Relaxed structures: NbNi5

Hydrostatic pressure was applied to NbNi5. The atoms and the lattice relaxed at each pressure.

NbNi5 (F-43m), relaxed in PBEsol (GPAW):
{"group": "F-43m", "cell": {"a": 6.512}, "sites": [["Nb", "4a", 0, 0, 0], ["Ni", "4c", 0.25, 0.25, 0.25], ["Ni", "16e", 0.1245, 0.1245, 0.6245]]}

NbNi5 (F-43m), relaxed in TM (VASP):
{"group": "F-43m", "cell": {"a": 6.514}, "sites": [["Nb", "4a", 0, 0, 0], ["Ni", "4c", 0.25, 0.25, 0.25], ["Ni", "16e", 0.1244, 0.1244, 0.6244]]}

NbNi5 (F-43m), at 1.5 GPa, relaxed in r2SCAN (VASP):
{"group": "F-43m", "cell": {"a": 6.514}, "sites": [["Nb", "4a", 0, 0, 0], ["Ni", "4c", 0.25, 0.25, 0.25], ["Ni", "16e", 0.1244, 0.1244, 0.6244]]}

NbNi5 (F-43m), at 1.5 GPa, relaxed in PBEsol (GPAW):
{"group": "F-43m", "cell": {"a": 6.498}, "sites": [["Nb", "4a", 0, 0, 0], ["Ni", "4c", 0.25, 0.25, 0.25], ["Ni", "16e", 0.1245, 0.1245, 0.6245]]}

NbNi5 (F-43m), at 1.5 GPa, relaxed in TM (VASP):
{"group": "F-43m", "cell": {"a": 6.502}, "sites": [["Nb", "4a", 0, 0, 0], ["Ni", "4c", 0.25, 0.25, 0.25], ["Ni", "16e", 0.1244, 0.1244, 0.6244]]}

NbNi5 (F-43m), at 3 GPa, relaxed in r2SCAN (VASP):
{"group": "F-43m", "cell": {"a": 6.501}, "sites": [["Nb", "4a", 0, 0, 0], ["Ni", "4c", 0.25, 0.25, 0.25], ["Ni", "16e", 0.1244, 0.1244, 0.6244]]}

NbNi5 (F-43m), at 3 GPa, relaxed in PBEsol (GPAW):
{"group": "F-43m", "cell": {"a": 6.485}, "sites": [["Nb", "4a", 0, 0, 0], ["Ni", "4c", 0.25, 0.25, 0.25], ["Ni", "16e", 0.1244, 0.1244, 0.6244]]}

NbNi5 (F-43m), at 3 GPa, relaxed in TM (VASP):
{"group": "F-43m", "cell": {"a": 6.491}, "sites": [["Nb", "4a", 0, 0, 0], ["Ni", "4c", 0.25, 0.25, 0.25], ["Ni", "16e", 0.1244, 0.1244, 0.6244]]}

NbNi5 (F-43m), at 6 GPa, relaxed in r2SCAN (VASP):
{"group": "F-43m", "cell": {"a": 6.475}, "sites": [["Nb", "4a", 0, 0, 0], ["Ni", "4c", 0.25, 0.25, 0.25], ["Ni", "16e", 0.1244, 0.1244, 0.6244]]}

NbNi5 (F-43m), at 6 GPa, relaxed in PBEsol (GPAW):
{"group": "F-43m", "cell": {"a": 6.46}, "sites": [["Nb", "4a", 0, 0, 0], ["Ni", "4c", 0.25, 0.25, 0.25], ["Ni", "16e", 0.1244, 0.1244, 0.6244]]}

NbNi5 (F-43m), at 6 GPa, relaxed in TM (VASP):
{"group": "F-43m", "cell": {"a": 6.467}, "sites": [["Nb", "4a", 0, 0, 0], ["Ni", "4c", 0.25, 0.25, 0.25], ["Ni", "16e", 0.1244, 0.1244, 0.6244]]}
